Relaxed structures: Ti2TaV3C4

In Ti2TaV3C4, every Ti atom was replaced by Mo or Hf. Each began in the structure of Ti2TaV3C4, and the atoms and the lattice relaxed within its symmetry.

Ti2TaV3C4 (P-3m1), spin-polarized, unstable to distortion according to a learned potential, relaxed in mBEEF (VASP):
{"group": "P-3m1", "cell": {"a": 3.035, "c": 14.457}, "sites": [["C", "2d", "1/3", "2/3", 0.0932], ["C", "2d", "1/3", "2/3", 0.4172], ["Ta", "1a", 0, 0, 0], ["Ti", "2d", "1/3", "2/3", 0.6563], ["V", "1b", 0, 0, 0.5], ["V", "2d", "1/3", "2/3", 0.8368]]}

Mo2TaV3C4 (P-3m1), unstable to distortion according to a learned potential, relaxed in PBEsol (our DFT code):
{"group": "P-3m1", "cell": {"a": 3.018, "c": 14.262}, "sites": [["C", "2d", "1/3", "2/3", 0.0962], ["C", "2d", "1/3", "2/3", 0.416], ["Mo", "2d", "1/3", "2/3", 0.6628], ["Ta", "1a", 0, 0, 0], ["V", "1b", 0, 0, 0.5], ["V", "2d", "1/3", "2/3", 0.8356]]}

Mo2TaV3C4 (P-3m1), unstable to distortion according to a learned potential, relaxed in mBEEF (VASP):
{"group": "P-3m1", "cell": {"a": 3.023, "c": 14.323}, "sites": [["C", "2d", "1/3", "2/3", 0.095], ["C", "2d", "1/3", "2/3", 0.4159], ["Mo", "2d", "1/3", "2/3", 0.6631], ["Ta", "1a", 0, 0, 0], ["V", "1b", 0, 0, 0.5], ["V", "2d", "1/3", "2/3", 0.8359]]}

Mo2TaV3C4 (P-3m1), unstable to distortion according to a learned potential, relaxed in HSE06 (our DFT code):
{"group": "P-3m1", "cell": {"a": 3.013, "c": 14.298}, "sites": [["C", "2d", "1/3", "2/3", 0.0971], ["C", "2d", "1/3", "2/3", 0.4166], ["Mo", "2d", "1/3", "2/3", 0.6624], ["Ta", "1a", 0, 0, 0], ["V", "1b", 0, 0, 0.5], ["V", "2d", "1/3", "2/3", 0.8352]]}

Hf2TaV3C4 (P-3m1), spin-polarized, unstable to distortion according to a learned potential, relaxed in PBEsol (our DFT code):
{"group": "P-3m1", "cell": {"a": 3.092, "c": 14.862}, "sites": [["C", "2d", "1/3", "2/3", 0.0905], ["C", "2d", "1/3", "2/3", 0.4223], ["Hf", "2d", "1/3", "2/3", 0.6602], ["Ta", "1a", 0, 0, 0], ["V", "1b", 0, 0, 0.5], ["V", "2d", "1/3", "2/3", 0.8464]]}

Hf2TaV3C4 (P-3m1), spin-polarized, unstable to distortion according to a learned potential, relaxed in mBEEF (VASP):
{"group": "P-3m1", "cell": {"a": 3.109, "c": 14.877}, "sites": [["C", "2d", "1/3", "2/3", 0.0887], ["C", "2d", "1/3", "2/3", 0.4211], ["Hf", "2d", "1/3", "2/3", 0.6587], ["Ta", "1a", 0, 0, 0], ["V", "1b", 0, 0, 0.5], ["V", "2d", "1/3", "2/3", 0.8452]]}

Hf2TaV3C4 (P-3m1), spin-polarized, unstable to distortion according to a learned potential, relaxed in HSE06 (our DFT code):
{"group": "P-3m1", "cell": {"a": 3.115, "c": 14.899}, "sites": [["C", "2d", "1/3", "2/3", 0.0894], ["C", "2d", "1/3", "2/3", 0.4229], ["Hf", "2d", "1/3", "2/3", 0.6582], ["Ta", "1a", 0, 0, 0], ["V", "1b", 0, 0, 0.5], ["V", "2d", "1/3", "2/3", 0.8458]]}

Hf2TaV3C4 (P-3m1), held on the lattice of Ti2TaV3C4, spin-polarized, relaxed in r2SCAN (our DFT code):
{"group": "P-3m1", "cell": {"a": 3.044, "c": 14.499}, "sites": [["C", "2d", "1/3", "2/3", 0.0916], ["C", "2d", "1/3", "2/3", 0.4212], ["Hf", "2d", "1/3", "2/3", 0.6628], ["Ta", "1a", 0, 0, 0], ["V", "1b", 0, 0, 0.5], ["V", "2d", "1/3", "2/3", 0.8428]]}

Hf2TaV3C4 (P-3m1), held on the lattice of Ti2TaV3C4, spin-polarized, relaxed in PBEsol (our DFT code):
{"group": "P-3m1", "cell": {"a": 3.017, "c": 14.412}, "sites": [["C", "2d", "1/3", "2/3", 0.0924], ["C", "2d", "1/3", "2/3", 0.4219], ["Hf", "2d", "1/3", "2/3", 0.6635], ["Ta", "1a", 0, 0, 0], ["V", "1b", 0, 0, 0.5], ["V", "2d", "1/3", "2/3", 0.8428]]}

Hf2TaV3C4 (P-3m1), held on the lattice of Ti2TaV3C4, spin-polarized, relaxed in mBEEF (VASP):
{"group": "P-3m1", "cell": {"a": 3.035, "c": 14.457}, "sites": [["C", "2d", "1/3", "2/3", 0.0907], ["C", "2d", "1/3", "2/3", 0.4209], ["Hf", "2d", "1/3", "2/3", 0.6623], ["Ta", "1a", 0, 0, 0], ["V", "1b", 0, 0, 0.5], ["V", "2d", "1/3", "2/3", 0.8421]]}

Hf2TaV3C4 (P-3m1), held on the lattice of Ti2TaV3C4, spin-polarized, relaxed in HSE06 (our DFT code):
{"group": "P-3m1", "cell": {"a": 3.032, "c": 14.435}, "sites": [["C", "2d", "1/3", "2/3", 0.0915], ["C", "2d", "1/3", "2/3", 0.4224], ["Hf", "2d", "1/3", "2/3", 0.6622], ["Ta", "1a", 0, 0, 0], ["V", "1b", 0, 0, 0.5], ["V", "2d", "1/3", "2/3", 0.8424]]}
